Relaxed structures: Ta2PdSe6

Sheets with different numbers of layers were taken from layered Ta2PdSe6, stacked as in the bulk. Each sheet stands free in vacuum, and its atoms and in-plane lattice relaxed.

Ta2PdSe6 (C2/m), relaxed in PBE+D3(BJ) (VASP):
{"group": "C2/m", "cell": {"a": 12.287, "b": 3.356, "c": 10.344, "beta": 115.65}, "sites": [["Pd", "2a", 0, 0, 0], ["Se", "4i", 0.0029, 0, 0.2404], ["Se", "4i", 0.157, 0.5, 0.5403], ["Se", "4i", 0.2218, 0, 0.124], ["Ta", "4i", 0.1789, 0.5, 0.2882]]}

A sheet of Ta2PdSe6 (C2/m), 1 layer, relaxed in PBE+D3(BJ) (VASP):
9
Lattice="3.3549 0 0 -1.6774 9.4114 0 0 0 16.8674" pbc="T T F"
Se 1.677 7.929 6.463
Se 0 2.017 7.022
Se 1.677 4.829 7.065
Ta 0 6.638 7.987
Pd 0 0 8.434
Ta 1.677 2.773 8.881
Se 0 4.582 9.803
Se 1.677 7.394 9.845
Se 0 1.482 10.405

A sheet of Ta2PdSe6 (C2/m), 2 layers, relaxed in PBE+D3(BJ) (VASP):
18
Lattice="3.3521 0 0 -1.6761 9.4294 0 0 0 22.9178" pbc="T T F"
Se 1.676 7.959 6.456
Se 0 2.019 6.992
Se 1.676 4.854 7.042
Ta 0 6.661 7.972
Pd 0 0.011 8.425
Ta 1.676 2.799 8.841
Se 0 4.601 9.783
Se 1.676 7.414 9.827
Se 0 1.525 10.365
Se 0 8.981 12.553
Se 1.676 3.092 13.09
Se 0 5.905 13.135
Ta 1.676 7.707 14.077
Pd 1.676 1.066 14.492
Ta 0 3.845 14.946
Se 1.676 5.652 15.876
Se 0 8.487 15.925
Se 1.676 2.547 16.462
